Computed properties of In6AsP5 (P31m)

This crystal was built from InP (P63mc) by replacing 16.7% of the P by As in an ordered pattern.

Structure relaxed by r2SCAN in the program VASP. Also run on that structure: the hybrid HSE06 (VASP). Relaxed separately: PBEsol (VASP) and the machine-learned potential PET-OMat-S+D3(BJ).

Computing times, on virtual CPUs of a shared Intel Xeon server
Method | k-points | One run
r2SCAN (VASP) | 4×4×4 | 2.5 min on 2 CPUs
PBEsol (VASP) | 4×4×4 | 2.5 min on 1 CPU
r2SCAN+D3(BJ) (VASP) | 4×4×4 | 4.1 min on 2 CPUs
HSE06 (VASP) | 2×2×2 | 2.4 min on 4 CPUs
PET-OMat-S+D3(BJ) | n/a | under 1 s on 1 CPU
One run is the wall time to compute the 12-atom cell from scratch, at fixed geometry with those k-points, plus any analysis of its bands, orbitals and charges, which differs between methods.

The formation energy's elemental references include orthorhombic P. The hardness isn't simulated, but is estimated as 0.151 times the shear modulus, by Teter's empirical rule. In tests on known covalent crystals, that was typically within 20% of the measured hardness, and at times 50% off. It leaves out the hardening of real samples by alloying, dopants and other defects.

The crystal is trigonal, P31m (No. 157), with a = 7.259 Å, c = 6.882 Å. Its sites are As 1a (0, 0, 0.374); P 2b (1/3, 2/3, 0.374), 3c (0, 0.6642, 0.875); In 1a (0, 0, 0.990), 2b (1/3, 2/3, 0.001), 3c (0, 0.6590, 0.502).

Property | r2SCAN | HSE06 | PBEsol | PET-OMat-S+D3(BJ)
Band gap (eV) | 0.93 | 1.29 | 0.46 | n/a
Formation energy (eV/atom) | −0.368 | n/a | −0.195 | −0.179
Volume per atom (Å³) | 26.17 | n/a | 25.83 | 26.04
Bulk modulus (GPa) | 66 | n/a | 64 | 62
Vickers hardness estimate (GPa) | 5.0 | n/a | 4.7 | 4.5
Harmonic-mean electron mass (m_e) | 0.069 | n/a | 0.040 | n/a

In r2SCAN the gap is direct in this ordered cell; the valence edge is mainly P p; the conduction edge is mainly In s and P s.

At 0 K, PBEsol finds no imaginary vibration at the zone centre.